Tetragonal WNi3AlGa from first principles

This crystal was derived from TaNi3Al2 (P4/mmm) by making a 1 + 1 superlattice of Al and Ga (100) planes, then rearranging the Ga and Al atoms into a pattern of space group P4mm, then replacing Ta by W.

Method
Structure relaxed by PBEsol in the program VASP. Relaxed separately: the machine-learned potential PET-OMat-S and r2SCAN (VASP).

Computing times, on virtual CPUs of a shared Intel Xeon server
Method | k-points | One run
PBEsol (VASP) | 14×14×4 | 3 min on 2 CPUs
r2SCAN (VASP) | 14×14×4 | 3 min on 4 CPUs
MS-PBEl (VASP) | 14×14×4 | 2.7 min on 6 CPUs
RPA@r2SCAN (VASP) | n/a | 2.7 h on 16 CPUs
PET-OMat-S | n/a | under 1 s on 1 CPU
One run is the wall time to compute the 6-atom cell from scratch, at fixed geometry with those k-points, plus any analysis of its bands, orbitals and charges, which differs between methods. The RPA's time for a cell covers about twenty starts of its program, on the primitive cell and several k-meshes, which count as one run.

The properties listed below are for a state with no moment on Ni. Optical values are for the mean permittivity over polarisations, from direct transitions, broadened by 0.1 eV or more, and lack excitons, local fields and phonons. They have a k-mesh of their own (24×24×8), which can leave them a few per cent off. Free electrons have Gaussian fillings of 0.2 eV here, and an assumed damping of 0.1 eV. In tests on known metals, the reflectance of orange or red light was typically 5 points off, but up to 30 in coloured ones such as copper and gold. In tests on known crystals, the index and extinction at 193 nm were typically 0.1 off, and at times 0.6. The density of states is a broadened average over interpolated bands, and can be 20% or more from the value at the Fermi level itself.

Properties
Formation energy (eV/atom): PBEsol gives −0.346, PET-OMat-S gives −0.308, r2SCAN gives −0.311
Volume per atom (Å³): PBEsol gives 12.14, PET-OMat-S gives 12.53, r2SCAN gives 12.20
Reflectance at 589 nm (%): PBEsol gives 49.2, r2SCAN gives 46.6
Refractive index at 589 nm: PBEsol gives 3.25, r2SCAN gives 3.09
Extinction coefficient at 193 nm: PBEsol gives 2.66, r2SCAN gives 2.37
Bulk modulus (GPa): PET-OMat-S gives 183
Density of states at E_F (states/eV per atom): PBEsol gives 0.62, r2SCAN gives 0.60

It has no band gap in PBEsol, and the states at the Fermi level are mainly Ni d and W d.

Stability
At 0 K, PET-OMat-S finds no imaginary vibration in a supercell of 24 atoms. The RPA's numerical error is about 5 meV per atom in a crystal with a clear gap and 15 in one without, or at times three times that, so it doesn't resolve smaller differences. Its formation energies count from magnetic elements whose own energies can be 0.1 to 0.2 eV per atom off. In RPA@r2SCAN (VASP), at the PBEsol geometry and so with some strain energy, this crystal's formation energy from the elements is −0.284 eV/atom.

Structure
The crystal is tetragonal, P4mm (No. 99), with a = 2.731 Å, c = 9.768 Å. Its sites are Ga 1a (0, 0, 0.661); Al 1a (0, 0, 0.342); Ni 1b (1/2, 1/2, 0.500), 1b (1/2, 1/2, 0.821), 1b (1/2, 1/2, 0.185); W 1a (0, 0, 0.003).